Relaxed structures: TiPd8

Films of TiPd8 with (001) faces were cut to different thicknesses. Each has the bulk's composition, and bare surfaces. The in-plane lattice was held at the bulk's, and all atoms relaxed.

TiPd8 (I4/mmm), relaxed in PBEsol (VASP):
{"group": "I4/mmm", "cell": {"a": 8.216, "c": 3.859}, "sites": [["Pd", "8h", 0.1637, 0.1637, 0.5], ["Pd", "8i", 0, 0.33, 0], ["Ti", "2a", 0, 0, 0]]}

The (001) surface of TiPd8 (I4/mmm), 3.9 Å film, relaxed in r2SCAN (VASP):
18
Lattice="8.299 0 0 0 8.299 0 0 0 14.9296" pbc="T T F"
Pd 1.412 1.412 6.394
Pd 6.887 1.412 6.394
Pd 1.412 6.887 6.394
Pd 6.887 6.887 6.394
Pd 4.149 1.535 6.575
Pd 1.535 4.149 6.575
Pd 6.764 4.149 6.575
Pd 4.149 6.764 6.575
Ti 4.149 4.149 7.02
Ti 0 0 7.909
Pd 2.614 0 8.355
Pd 5.685 0 8.355
Pd 0 2.614 8.355
Pd 0 5.685 8.355
Pd 2.738 2.738 8.536
Pd 5.561 2.738 8.536
Pd 2.738 5.561 8.536
Pd 5.561 5.561 8.536

The (001) surface of TiPd8 (I4/mmm), 3.9 Å film, relaxed in PBEsol (VASP):
18
Lattice="8.2162 0 0 0 8.2162 0 0 0 14.9296" pbc="T T F"
Pd 1.388 1.388 6.445
Pd 6.828 1.388 6.445
Pd 1.388 6.828 6.445
Pd 6.828 6.828 6.445
Pd 4.108 1.477 6.564
Pd 1.477 4.108 6.564
Pd 6.739 4.108 6.564
Pd 4.108 6.739 6.564
Ti 4.108 4.108 6.944
Ti 0 0 7.986
Pd 2.631 0 8.366
Pd 5.585 0 8.366
Pd 0 2.631 8.366
Pd 0 5.585 8.366
Pd 2.72 2.72 8.484
Pd 5.496 2.72 8.484
Pd 2.72 5.496 8.484
Pd 5.496 5.496 8.484

The (001) surface of TiPd8 (I4/mmm), 5.8 Å film, relaxed in r2SCAN (VASP):
27
Lattice="8.299 0 0 0 8.299 0 0 0 16.8593" pbc="T T F"
Pd 4.149 1.546 6.449
Pd 1.546 4.149 6.449
Pd 6.753 4.149 6.449
Pd 4.149 6.753 6.449
Pd 1.342 1.342 6.51
Pd 6.957 1.342 6.51
Pd 1.342 6.957 6.51
Pd 6.957 6.957 6.51
Ti 4.149 4.149 6.73
Ti 0 0 8.43
Pd 2.77 0 8.43
Pd 5.529 0 8.43
Pd 0 2.77 8.43
Pd 2.754 2.754 8.43
Pd 5.545 2.754 8.43
Pd 0 5.529 8.43
Pd 2.754 5.545 8.43
Pd 5.545 5.545 8.43
Ti 4.149 4.149 10.129
Pd 1.342 1.342 10.349
Pd 6.957 1.342 10.349
Pd 1.342 6.957 10.349
Pd 6.957 6.957 10.349
Pd 4.149 1.546 10.41
Pd 1.546 4.149 10.41
Pd 6.753 4.149 10.41
Pd 4.149 6.753 10.41

The (001) surface of TiPd8 (I4/mmm), 5.8 Å film, relaxed in PBEsol (VASP):
27
Lattice="8.2162 0 0 0 8.2162 0 0 0 16.8593" pbc="T T F"
Pd 1.336 1.336 6.518
Pd 6.88 1.336 6.518
Pd 4.108 1.488 6.497
Pd 1.488 4.108 6.497
Pd 6.728 4.108 6.497
Pd 4.108 6.728 6.497
Pd 1.336 6.88 6.518
Pd 6.88 6.88 6.518
Ti 4.108 4.108 6.724
Ti 0 0 8.43
Pd 2.723 0 8.43
Pd 5.493 0 8.43
Pd 0 2.723 8.43
Pd 2.728 2.728 8.43
Pd 5.488 2.728 8.43
Pd 0 5.493 8.43
Pd 2.728 5.488 8.43
Pd 5.488 5.488 8.43
Ti 4.108 4.108 10.135
Pd 1.336 1.336 10.341
Pd 6.88 1.336 10.341
Pd 1.336 6.88 10.341
Pd 6.88 6.88 10.341
Pd 4.108 1.488 10.363
Pd 1.488 4.108 10.363
Pd 6.728 4.108 10.363
Pd 4.108 6.728 10.363

The (001) surface of TiPd8 (I4/mmm), 7.7 Å film, relaxed in r2SCAN (VASP):
36
Lattice="8.299 0 0 0 8.299 0 0 0 18.7889" pbc="T T F"
Pd 1.364 1.364 6.483
Pd 6.935 1.364 6.483
Pd 4.149 1.548 6.451
Pd 1.548 4.149 6.451
Pd 6.751 4.149 6.451
Pd 4.149 6.751 6.451
Pd 1.364 6.935 6.483
Pd 6.935 6.935 6.483
Ti 4.149 4.149 6.76
Ti 0 0 8.256
Pd 2.762 0 8.388
Pd 5.537 0 8.388
Pd 0 2.762 8.388
Pd 0 5.537 8.388
Pd 2.786 2.786 8.456
Pd 5.513 2.786 8.456
Pd 2.786 5.513 8.456
Pd 5.513 5.513 8.456
Pd 1.364 1.364 10.333
Pd 6.935 1.364 10.333
Pd 1.364 6.935 10.333
Pd 6.935 6.935 10.333
Pd 4.149 1.387 10.401
Pd 1.387 4.149 10.401
Pd 6.912 4.149 10.401
Pd 4.149 6.912 10.401
Ti 4.149 4.149 10.533
Ti 0 0 12.029
Pd 2.602 0 12.338
Pd 5.697 0 12.338
Pd 0 2.602 12.338
Pd 2.786 2.786 12.306
Pd 5.513 2.786 12.306
Pd 2.786 5.513 12.306
Pd 5.513 5.513 12.306
Pd 0 5.697 12.338

The (001) surface of TiPd8 (I4/mmm), 7.7 Å film, relaxed in PBEsol (VASP):
36
Lattice="8.2162 0 0 0 8.2162 0 0 0 18.7889" pbc="T T F"
Pd 1.354 1.354 6.509
Pd 6.862 1.354 6.509
Pd 4.108 1.482 6.495
Pd 1.482 4.108 6.495
Pd 6.734 4.108 6.495
Pd 4.108 6.734 6.495
Pd 1.354 6.862 6.509
Pd 6.862 6.862 6.509
Ti 4.108 4.108 6.749
Ti 0 0 8.282
Pd 2.726 0 8.408
Pd 5.49 0 8.408
Pd 0 2.726 8.408
Pd 2.756 2.756 8.447
Pd 5.46 2.756 8.447
Pd 0 5.49 8.408
Pd 2.756 5.46 8.447
Pd 5.46 5.46 8.447
Pd 1.352 1.352 10.342
Pd 6.865 1.352 10.342
Pd 1.352 6.865 10.342
Pd 6.865 6.865 10.342
Pd 4.108 1.382 10.38
Pd 1.382 4.108 10.38
Pd 6.834 4.108 10.38
Pd 4.108 6.834 10.38
Ti 4.108 4.108 10.507
Ti 0 0 12.04
Pd 2.626 0 12.294
Pd 5.59 0 12.294
Pd 0 2.626 12.294
Pd 2.754 2.754 12.28
Pd 5.462 2.754 12.28
Pd 2.754 5.462 12.28
Pd 5.462 5.462 12.28
Pd 0 5.59 12.294
